Relaxed structures: Pr2Fe2O3Se2

Films of Pr2Fe2O3Se2 with (100) faces were cut to different thicknesses. Each has the bulk's composition, and bare surfaces. The in-plane lattice was held at the bulk's, and all atoms relaxed.

The (100) surface of Pr2Fe2O3Se2 (I4/mmm), 3.9 Å film, spin-polarized, relaxed in PBEsol:
18
Lattice="17.9069 0 0 0 3.9377 0 0 0 14.9687" pbc="T T F"
Se 1.674 1.969 5.504
Se 16.233 1.969 5.504
Fe 0 0 5.754
O 5.163 0 6.79
O 12.744 0 6.79
O 8.953 1.969 7.206
Pr 3.02 0 7.389
Pr 14.887 0 7.389
Fe 0 1.969 7.371
Fe 8.953 0 7.597
Pr 5.933 1.969 7.58
Pr 11.974 1.969 7.58
O 0 0 7.763
O 3.791 1.969 8.179
O 14.116 1.969 8.179
Fe 8.953 1.969 9.215
Se 7.28 0 9.465
Se 10.627 0 9.465
